Relaxed structures: In3GaP4

One point defect at a time was put into In3GaP4: Ga vacancy; In vacancy (site 2 of 3); Li interstitial. The perfect cell has 32 atoms. Its lattice was held, and the atoms relaxed.

A neutral Ga vacancy in In3GaP4 (R3m), 32-atom cell, spin-polarized, relaxed in PBEsol (VASP):
{"group": "R3m", "cell": {"a": 8.159, "c": 40.065}, "sites": [["Ga", "9b", 0.1691, 0.3383, 0.5845], ["In", "3a", 0, 0, 0.5042], ["In", "3a", 0, 0, 0.748], ["In", "3a", 0, 0, 0.9983], ["In", "9b", 0.0011, 0.5006, 0.5046], ["In", "9b", 0.0193, 0.5096, 0.9954], ["In", "9b", 0.1672, 0.3344, 0.0841], ["P", "3a", 0, 0, 0.0619], ["P", "3a", 0, 0, 0.2953], ["P", "3a", 0, 0, 0.5678], ["P", "3a", 0, 0, 0.8125], ["P", "9b", 0.0001, 0.5001, 0.8144], ["P", "9b", 0.0015, 0.5007, 0.3098], ["P", "9b", 0.005, 0.5025, 0.0597], ["P", "9b", 0.0067, 0.5034, 0.5681]]}

A neutral In vacancy (site 2 of 3) in In3GaP4 (R3m), 32-atom cell, relaxed in PBEsol (VASP):
{"group": "R3m", "cell": {"a": 8.159, "c": 40.065}, "sites": [["Ga", "3a", 0, 0, 0.2503], ["Ga", "9b", 0.0003, 0.5001, 0.2503], ["In", "3a", 0, 0, 0.5017], ["In", "3a", 0, 0, 0.9983], ["In", "9b", 0.0133, 0.5067, 0.5009], ["In", "9b", 0.1674, 0.3348, 0.3341], ["In", "9b", 0.1709, 0.3418, 0.0822], ["P", "3a", 0, 0, 0.0616], ["P", "3a", 0, 0, 0.31], ["P", "3a", 0, 0, 0.5658], ["P", "3a", 0, 0, 0.8056], ["P", "9b", 0.0013, 0.5006, 0.5655], ["P", "9b", 0.0018, 0.5009, 0.3093], ["P", "9b", 0.0022, 0.5011, 0.8129], ["P", "9b", 0.1834, 0.3668, 0.3972]]}

A neutral Li interstitial in In3GaP4 (R3m), 32-atom cell, relaxed in PBEsol (VASP):
{"group": "R3m", "cell": {"a": 8.159, "c": 40.065}, "sites": [["Ga", "3a", 0, 0, 0.2473], ["Ga", "9b", 0.169, 0.338, 0.5801], ["In", "3a", 0, 0, 0.4989], ["In", "3a", 0, 0, 0.7488], ["In", "3a", 0, 0, 0.9969], ["In", "9b", 0.0003, 0.5002, 0.7489], ["In", "9b", 0.0012, 0.5006, 0.5011], ["In", "9b", 0.0073, 0.5037, 0.9973], ["Li", "3a", 0, 0, 0.6223], ["P", "3a", 0, 0, 0.0597], ["P", "3a", 0, 0, 0.3063], ["P", "3a", 0, 0, 0.5626], ["P", "3a", 0, 0, 0.8118], ["P", "9b", 0.0002, 0.5001, 0.0601], ["P", "9b", 0.0025, 0.5012, 0.8119], ["P", "9b", 0.1668, 0.3335, 0.6401], ["P", "9b", 0.1672, 0.3344, 0.8977]]}
